Relaxed structures: AuAg2Cl3

In AuAg2Cl3, every Cl atom was replaced by Br or I. Each began in the structure of AuAg2Cl3, and the atoms and the lattice relaxed within its symmetry.

AuAg2Cl3 (Cmcm), unstable to distortion according to a learned potential, relaxed in PBEsol (VASP):
{"group": "Cmcm", "cell": {"a": 4.119, "b": 21.175, "c": 5.81}, "sites": [["Ag", "8f", 0, 0.331, 0.0002], ["Au", "4c", 0, 0.0029, 0.25], ["Cl", "4c", 0, 0.117, 0.25], ["Cl", "4c", 0, 0.2233, 0.75], ["Cl", "4c", 0, 0.4367, 0.25]]}

AuAg2Br3 (Cmcm), held on the lattice of AuAg2Cl3, relaxed in PBEsol (VASP):
{"group": "Cmcm", "cell": {"a": 4.119, "b": 21.177, "c": 5.81}, "sites": [["Ag", "8f", 0, 0.3305, 0.0007], ["Au", "4c", 0, 0.0043, 0.25], ["Br", "4c", 0, 0.1205, 0.25], ["Br", "4c", 0, 0.2216, 0.75], ["Br", "4c", 0, 0.4374, 0.25]]}
